Relaxed structures: Ag5InAsO6

In Ag5InAsO6, every As atom was replaced by P, Sb or Bi. Each began in the structure of Ag5InAsO6, and the atoms and the lattice relaxed within its symmetry.

Ag5InPO6 (P312), held on the lattice of Ag5InAsO6, relaxed in PBEsol (VASP):
{"group": "P312", "cell": {"a": 5.565, "c": 6.383}, "sites": [["Ag", "2h", "1/3", "2/3", 0.2137], ["Ag", "3j", 0.3298, 0.1649, 0], ["In", "1f", "2/3", "1/3", 0.5], ["O", "6l", 0.2755, 0.0282, 0.3421], ["P", "1b", 0, 0, 0.5]]}
